Relaxed structures: PtNiSi

In PtNiSi, every Ni atom was replaced by Ti, Co, Pd or Ir. Each began in the structure of PtNiSi, and the atoms and the lattice relaxed within its symmetry.

PtNiSi (I-4m2), relaxed in PBEsol (GPAW):
{"group": "I-4m2", "cell": {"a": 3.904, "c": 5.436}, "sites": [["Ni", "2d", 0, 0.5, 0.75], ["Pt", "2c", 0, 0.5, 0.25], ["Si", "2a", 0, 0, 0]]}

PtTiSi (F-43m), spin-polarized, unstable to distortion according to a learned potential, relaxed in PBEsol (GPAW):
{"group": "F-43m", "cell": {"a": 5.786}, "sites": [["Pt", "4c", 0.25, 0.25, 0.25], ["Si", "4a", 0, 0, 0], ["Ti", "4d", 0.25, 0.25, 0.75]]}

PtCoSi (F-43m), relaxed in PBEsol (GPAW):
{"group": "F-43m", "cell": {"a": 5.463}, "sites": [["Co", "4c", 0.25, 0.25, 0.25], ["Pt", "4d", 0.25, 0.25, 0.75], ["Si", "4a", 0, 0, 0]]}

PtIrSi (F-43m), relaxed in PBEsol (GPAW):
{"group": "F-43m", "cell": {"a": 5.63}, "sites": [["Ir", "4d", 0.25, 0.25, 0.75], ["Pt", "4c", 0.25, 0.25, 0.25], ["Si", "4a", 0, 0, 0]]}

PtPdSi (I-4m2), held on the lattice of PtNiSi, relaxed in PBEsol (GPAW):
{"group": "I-4m2", "cell": {"a": 3.904, "c": 5.436}, "sites": [["Pd", "2d", 0, 0.5, 0.75], ["Pt", "2c", 0, 0.5, 0.25], ["Si", "2a", 0, 0, 0]]}
